Relaxed structures: BaLaS2F

Biaxial strain was applied to BaLaS2F in the (100) plane. Positive strain is tensile. Indices refer to the conventional cell of the ordered crystal (P4/nmm). The atoms and the rest of the lattice relaxed, so that the only stress is the imposed one.

BaLaS2F (P4/nmm), relaxed in r2SCAN+D4 (our DFT code):
{"group": "P4/nmm", "origin": 2, "cell": {"a": 4.219, "c": 14.559}, "sites": [["Ba", "2c", 0.25, 0.25, 0.8927], ["F", "2a", 0.25, 0.75, 0], ["La", "2c", 0.25, 0.25, 0.3793], ["S", "2c", 0.25, 0.25, 0.2013], ["S", "2c", 0.25, 0.25, 0.5924]]}

BaLaS2F (P4/nmm), relaxed in revPBE0 (our DFT code):
{"group": "P4/nmm", "origin": 2, "cell": {"a": 4.243, "c": 14.803}, "sites": [["Ba", "2c", 0.25, 0.25, 0.8927], ["F", "2a", 0.25, 0.75, 0], ["La", "2c", 0.25, 0.25, 0.3796], ["S", "2c", 0.25, 0.25, 0.2041], ["S", "2c", 0.25, 0.25, 0.5906]]}

BaLaS2F (P4/nmm), -1% biaxial strain in the (100) plane, relaxed in HSE06 (our DFT code):
{"group": "Pmmn", "origin": 2, "cell": {"a": 4.174, "b": 4.246, "c": 14.543}, "sites": [["Ba", "2b", 0.25, 0.75, 0.1075], ["F", "2a", 0.25, 0.25, 0.0006], ["La", "2b", 0.25, 0.75, 0.6206], ["S", "2b", 0.25, 0.75, 0.408], ["S", "2b", 0.25, 0.75, 0.7982]]}

BaLaS2F (P4/nmm), -1% biaxial strain in the (100) plane, relaxed in PBEsol (our DFT code):
{"group": "Pmmn", "origin": 2, "cell": {"a": 4.13, "b": 4.204, "c": 14.297}, "sites": [["Ba", "2b", 0.25, 0.75, 0.1082], ["F", "2a", 0.25, 0.25, 0.0008], ["La", "2b", 0.25, 0.75, 0.6199], ["S", "2b", 0.25, 0.75, 0.4067], ["S", "2b", 0.25, 0.75, 0.7999]]}

BaLaS2F (P4/nmm), -1% biaxial strain in the (100) plane, relaxed in r2SCAN (our DFT code):
{"group": "Pmmn", "origin": 2, "cell": {"a": 4.189, "b": 4.263, "c": 14.463}, "sites": [["Ba", "2b", 0.25, 0.75, 0.1074], ["F", "2a", 0.25, 0.25, 0.0007], ["La", "2b", 0.25, 0.75, 0.6207], ["S", "2b", 0.25, 0.75, 0.4067], ["S", "2b", 0.25, 0.75, 0.7996]]}

BaLaS2F (P4/nmm), -1% biaxial strain in the (100) plane, relaxed in r2SCAN+D4 (our DFT code):
{"group": "Pmmn", "origin": 2, "cell": {"a": 4.177, "b": 4.251, "c": 14.414}, "sites": [["Ba", "2b", 0.25, 0.75, 0.1077], ["F", "2a", 0.25, 0.25, 0.0008], ["La", "2b", 0.25, 0.75, 0.6206], ["S", "2b", 0.25, 0.75, 0.4065], ["S", "2b", 0.25, 0.75, 0.7999]]}

BaLaS2F (P4/nmm), -1% biaxial strain in the (100) plane, relaxed in revPBE0 (our DFT code):
{"group": "Pmmn", "origin": 2, "cell": {"a": 4.201, "b": 4.272, "c": 14.656}, "sites": [["Ba", "2b", 0.25, 0.75, 0.1076], ["F", "2a", 0.25, 0.25, 0.0005], ["La", "2b", 0.25, 0.75, 0.6204], ["S", "2b", 0.25, 0.75, 0.4085], ["S", "2b", 0.25, 0.75, 0.797]]}

BaLaS2F (P4/nmm), -0.5% biaxial strain in the (100) plane, relaxed in HSE06 (our DFT code):
{"group": "Pmmn", "origin": 2, "cell": {"a": 4.195, "b": 4.231, "c": 14.617}, "sites": [["Ba", "2b", 0.25, 0.75, 0.1073], ["F", "2a", 0.25, 0.25, 0.0003], ["La", "2b", 0.25, 0.75, 0.6206], ["S", "2b", 0.25, 0.75, 0.4085], ["S", "2b", 0.25, 0.75, 0.7976]]}

BaLaS2F (P4/nmm), -0.5% biaxial strain in the (100) plane, relaxed in PBEsol (our DFT code):
{"group": "Pmmn", "origin": 2, "cell": {"a": 4.151, "b": 4.188, "c": 14.369}, "sites": [["Ba", "2b", 0.25, 0.75, 0.108], ["F", "2a", 0.25, 0.25, 0.0004], ["La", "2b", 0.25, 0.75, 0.62], ["S", "2b", 0.25, 0.75, 0.4073], ["S", "2b", 0.25, 0.75, 0.7993]]}

BaLaS2F (P4/nmm), -0.5% biaxial strain in the (100) plane, relaxed in r2SCAN (our DFT code):
{"group": "Pmmn", "origin": 2, "cell": {"a": 4.21, "b": 4.247, "c": 14.536}, "sites": [["Ba", "2b", 0.25, 0.75, 0.1072], ["F", "2a", 0.25, 0.25, 0.0004], ["La", "2b", 0.25, 0.75, 0.6207], ["S", "2b", 0.25, 0.75, 0.4073], ["S", "2b", 0.25, 0.75, 0.7991]]}

BaLaS2F (P4/nmm), -0.5% biaxial strain in the (100) plane, relaxed in r2SCAN+D4 (our DFT code):
{"group": "Pmmn", "origin": 2, "cell": {"a": 4.198, "b": 4.235, "c": 14.486}, "sites": [["Ba", "2b", 0.25, 0.75, 0.1074], ["F", "2a", 0.25, 0.25, 0.0004], ["La", "2b", 0.25, 0.75, 0.6206], ["S", "2b", 0.25, 0.75, 0.407], ["S", "2b", 0.25, 0.75, 0.7993]]}

BaLaS2F (P4/nmm), -0.5% biaxial strain in the (100) plane, relaxed in revPBE0 (our DFT code):
{"group": "Pmmn", "origin": 2, "cell": {"a": 4.222, "b": 4.258, "c": 14.73}, "sites": [["Ba", "2b", 0.25, 0.75, 0.1075], ["F", "2a", 0.25, 0.25, 0.0003], ["La", "2b", 0.25, 0.75, 0.6204], ["S", "2b", 0.25, 0.75, 0.4089], ["S", "2b", 0.25, 0.75, 0.7964]]}

BaLaS2F (P4/nmm), +0.5% biaxial strain in the (100) plane, relaxed in HSE06 (our DFT code):
{"group": "Pmmn", "origin": 2, "cell": {"a": 4.202, "b": 4.237, "c": 14.764}, "sites": [["Ba", "2b", 0.25, 0.75, 0.1069], ["F", "2a", 0.25, 0.25, 0.0003], ["La", "2b", 0.25, 0.75, 0.6207], ["S", "2b", 0.25, 0.75, 0.4094], ["S", "2b", 0.25, 0.75, 0.7965]]}

BaLaS2F (P4/nmm), +0.5% biaxial strain in the (100) plane, relaxed in PBEsol (our DFT code):
{"group": "Pmmn", "origin": 2, "cell": {"a": 4.156, "b": 4.193, "c": 14.513}, "sites": [["Ba", "2b", 0.25, 0.75, 0.1075], ["F", "2a", 0.25, 0.25, 0.0004], ["La", "2b", 0.25, 0.75, 0.62], ["S", "2b", 0.25, 0.75, 0.4085], ["S", "2b", 0.25, 0.75, 0.7982]]}

BaLaS2F (P4/nmm), +0.5% biaxial strain in the (100) plane, relaxed in r2SCAN (our DFT code):
{"group": "Pmmn", "origin": 2, "cell": {"a": 4.216, "b": 4.253, "c": 14.683}, "sites": [["Ba", "2b", 0.25, 0.75, 0.1068], ["F", "2a", 0.25, 0.25, 0.0003], ["La", "2b", 0.25, 0.75, 0.6207], ["S", "2b", 0.25, 0.75, 0.4083], ["S", "2b", 0.25, 0.75, 0.7979]]}

BaLaS2F (P4/nmm), +0.5% biaxial strain in the (100) plane, relaxed in r2SCAN+D4 (our DFT code):
{"group": "Pmmn", "origin": 2, "cell": {"a": 4.204, "b": 4.24, "c": 14.632}, "sites": [["Ba", "2b", 0.25, 0.75, 0.1071], ["F", "2a", 0.25, 0.25, 0.0004], ["La", "2b", 0.25, 0.75, 0.6207], ["S", "2b", 0.25, 0.75, 0.4081], ["S", "2b", 0.25, 0.75, 0.7982]]}

BaLaS2F (P4/nmm), +0.5% biaxial strain in the (100) plane, relaxed in revPBE0 (our DFT code):
{"group": "Pmmn", "origin": 2, "cell": {"a": 4.23, "b": 4.265, "c": 14.878}, "sites": [["Ba", "2b", 0.25, 0.75, 0.1071], ["F", "2a", 0.25, 0.25, 0.0002], ["La", "2b", 0.25, 0.75, 0.6204], ["S", "2b", 0.25, 0.75, 0.4098], ["S", "2b", 0.25, 0.75, 0.7953]]}

BaLaS2F (P4/nmm), +1% biaxial strain in the (100) plane, relaxed in HSE06 (our DFT code):
{"group": "Pmmn", "origin": 2, "cell": {"a": 4.188, "b": 4.258, "c": 14.837}, "sites": [["Ba", "2b", 0.25, 0.75, 0.1067], ["F", "2a", 0.25, 0.25, 0.0005], ["La", "2b", 0.25, 0.75, 0.6207], ["S", "2b", 0.25, 0.75, 0.4099], ["S", "2b", 0.25, 0.75, 0.7959]]}

BaLaS2F (P4/nmm), +1% biaxial strain in the (100) plane, relaxed in PBEsol (our DFT code):
{"group": "Pmmn", "origin": 2, "cell": {"a": 4.141, "b": 4.213, "c": 14.586}, "sites": [["Ba", "2b", 0.25, 0.75, 0.1074], ["F", "2a", 0.25, 0.25, 0.0007], ["La", "2b", 0.25, 0.75, 0.62], ["S", "2b", 0.25, 0.75, 0.409], ["S", "2b", 0.25, 0.75, 0.7976]]}

BaLaS2F (P4/nmm), +1% biaxial strain in the (100) plane, relaxed in r2SCAN (our DFT code):
{"group": "Pmmn", "origin": 2, "cell": {"a": 4.202, "b": 4.274, "c": 14.756}, "sites": [["Ba", "2b", 0.25, 0.75, 0.1066], ["F", "2a", 0.25, 0.25, 0.0007], ["La", "2b", 0.25, 0.75, 0.6207], ["S", "2b", 0.25, 0.75, 0.4088], ["S", "2b", 0.25, 0.75, 0.7974]]}

BaLaS2F (P4/nmm), +1% biaxial strain in the (100) plane, relaxed in r2SCAN+D4 (our DFT code):
{"group": "Pmmn", "origin": 2, "cell": {"a": 4.189, "b": 4.261, "c": 14.705}, "sites": [["Ba", "2b", 0.25, 0.75, 0.1069], ["F", "2a", 0.25, 0.25, 0.0007], ["La", "2b", 0.25, 0.75, 0.6207], ["S", "2b", 0.25, 0.75, 0.4086], ["S", "2b", 0.25, 0.75, 0.7976]]}

BaLaS2F (P4/nmm), +1% biaxial strain in the (100) plane, relaxed in revPBE0 (our DFT code):
{"group": "Pmmn", "origin": 2, "cell": {"a": 4.217, "b": 4.286, "c": 14.952}, "sites": [["Ba", "2b", 0.25, 0.75, 0.1069], ["F", "2a", 0.25, 0.25, 0.0004], ["La", "2b", 0.25, 0.75, 0.6205], ["S", "2b", 0.25, 0.75, 0.4102], ["S", "2b", 0.25, 0.75, 0.7947]]}

BaLaS2F (P4/nmm), +1% biaxial strain in the (100) plane, relaxed in PBEsol+D3(BJ) (SIESTA):
{"group": "Pmmn", "origin": 2, "cell": {"a": 4.136, "b": 4.21, "c": 14.24}, "sites": [["Ba", "2b", 0.25, 0.75, 0.109], ["F", "2a", 0.25, 0.25, 0.0008], ["La", "2b", 0.25, 0.75, 0.6197], ["S", "2b", 0.25, 0.75, 0.4058], ["S", "2b", 0.25, 0.75, 0.801]]}

BaLaS2F (P4/nmm), +1% biaxial strain in the (100) plane, other dimensions held, relaxed in HSE06 (our DFT code):
{"group": "Pmmn", "origin": 2, "cell": {"a": 4.216, "b": 4.258, "c": 14.837}, "sites": [["Ba", "2b", 0.25, 0.75, 0.1065], ["F", "2a", 0.25, 0.25, 0.0003], ["La", "2b", 0.25, 0.75, 0.6206], ["S", "2b", 0.25, 0.75, 0.4098], ["S", "2b", 0.25, 0.75, 0.796]]}

BaLaS2F (P4/nmm), +1% biaxial strain in the (100) plane, other dimensions held, relaxed in PBEsol (our DFT code):
{"group": "Pmmn", "origin": 2, "cell": {"a": 4.172, "b": 4.213, "c": 14.586}, "sites": [["Ba", "2b", 0.25, 0.75, 0.1071], ["F", "2a", 0.25, 0.25, 0.0004], ["La", "2b", 0.25, 0.75, 0.62], ["S", "2b", 0.25, 0.75, 0.4089], ["S", "2b", 0.25, 0.75, 0.7977]]}

BaLaS2F (P4/nmm), +1% biaxial strain in the (100) plane, other dimensions held, relaxed in r2SCAN (our DFT code):
{"group": "Pmmn", "origin": 2, "cell": {"a": 4.232, "b": 4.274, "c": 14.756}, "sites": [["Ba", "2b", 0.25, 0.75, 0.1064], ["F", "2a", 0.25, 0.25, 0.0004], ["La", "2b", 0.25, 0.75, 0.6207], ["S", "2b", 0.25, 0.75, 0.4087], ["S", "2b", 0.25, 0.75, 0.7974]]}

BaLaS2F (P4/nmm), +1% biaxial strain in the (100) plane, other dimensions held, relaxed in r2SCAN+D4 (our DFT code):
{"group": "Pmmn", "origin": 2, "cell": {"a": 4.219, "b": 4.261, "c": 14.705}, "sites": [["Ba", "2b", 0.25, 0.75, 0.1067], ["F", "2a", 0.25, 0.25, 0.0004], ["La", "2b", 0.25, 0.75, 0.6207], ["S", "2b", 0.25, 0.75, 0.4084], ["S", "2b", 0.25, 0.75, 0.7977]]}

BaLaS2F (P4/nmm), +1% biaxial strain in the (100) plane, other dimensions held, relaxed in revPBE0 (our DFT code):
{"group": "Pmmn", "origin": 2, "cell": {"a": 4.243, "b": 4.286, "c": 14.952}, "sites": [["Ba", "2b", 0.25, 0.75, 0.1068], ["F", "2a", 0.25, 0.25, 0.0003], ["La", "2b", 0.25, 0.75, 0.6204], ["S", "2b", 0.25, 0.75, 0.4102], ["S", "2b", 0.25, 0.75, 0.7947]]}
